Relaxed structures: Hf2Cd

In Hf2Cd, every Hf atom was replaced by Ti, Zr or Hg. Each began in the structure of Hf2Cd, and the atoms and the lattice relaxed within its symmetry.

Hg2Cd (I4/mmm), unstable to distortion according to a learned potential, relaxed in PBE (doubtful):
{"group": "I4/mmm", "cell": {"a": 3.137, "c": 15.858}, "sites": [["Cd", "2a", 0, 0, 0], ["Hg", "4e", 0, 0, 0.3355]]}

Hg2Cd (I4/mmm), held on the lattice of Hf2Cd, relaxed in PBE:
{"group": "I4/mmm", "cell": {"a": 3.1, "c": 13.736}, "sites": [["Cd", "2a", 0, 0, 0], ["Hg", "4e", 0, 0, 0.3364]]}
